Ti2Ir2Co2ZnAl (P-4m2)

The starting structure is a calculated one from the Open Quantum Materials Database.

Method
The geometry is from r2SCAN (our DFT code, 500 eV cutoff) under symmetry constraints. Single-point runs followed with PBEsol+SOC (VASP). Values from PBEsol (our DFT code) and the machine-learned potential SevenNet-0 follow a separate relaxation.

Computing times, on virtual CPUs of a shared AMD EPYC server
Method | k-points | One run
r2SCAN (our DFT code) | 9×9×6 | 92 s on 2 CPUs
PBEsol (our DFT code) | 9×9×6 | 1.7 min on 1 CPU
PBEsol+SOC (VASP) | 9×9×6 | not given
MS0 (VASP) | 9×9×6 | not given
r2SCAN+rVV10 (our DFT code) | 9×9×6 | 1.8 min on 1 CPU
HSE06 (VASP) | 8×8×6 | not given
SevenNet-0 | n/a | under 1 s on 1 CPU
One run is the wall time to compute the 8-atom cell from scratch, at fixed geometry with those k-points, plus any analysis of its bands, orbitals and charges, which differs between methods. HSE06 (VASP) takes its exact exchange from every second k-point along each axis.

r2SCAN tends to overstate a metal's moments. The density of states is a broadened average over interpolated bands, and can be 20% or more from the value at the Fermi level itself. Bulk Ti2Ir2Co2ZnAl was computed with parallel spins. At its relaxed geometry under PBEsol, the lower of two antiparallel starts ends within 15 meV per magnetic atom, so the true order is left open. That test may not hold for r2SCAN, which finds much larger moments.

Structure
The crystal is tetragonal (P-4m2). Its primitive cell in POSCAR format:
Ti2Ir2Co2ZnAl
1.0
4.2295 0 0
0 4.2295 0
0 0 5.9711
Al Ti Co Zn Ir
1 2 2 1 2
Direct
0 0 0.5
0 0 0
0.5 0.5 0.5
0 0.5 0.2498
0.5 0 0.7502
0.5 0.5 0
0 0.5 0.7446
0.5 0 0.2554

Stability
At 0 K, PBEsol finds no imaginary vibration at the zone centre.

Properties
Formation energy (eV/atom): r2SCAN gives −0.734, PBEsol gives −0.675, SevenNet-0 gives −0.707
Spin moment per atom (μB): r2SCAN gives 0.13, PBEsol gives 0.13, PBEsol+SOC gives 0.13
Volume per atom (Å³): r2SCAN gives 13.35, PBEsol gives 13.04, SevenNet-0 gives 13.69
Bulk modulus (GPa): r2SCAN gives 200, PBEsol gives 221, SevenNet-0 gives 197
Density of states at E_F (states/eV per atom): r2SCAN gives 0.32, PBEsol gives 0.41, PBEsol+SOC gives 0.42
Shear modulus (GPa): r2SCAN gives 84, PBEsol gives 66, SevenNet-0 gives 34

It has no band gap in r2SCAN. The hybrid HSE06 in our DFT code has no result, as its electronic state failed the program's own checks.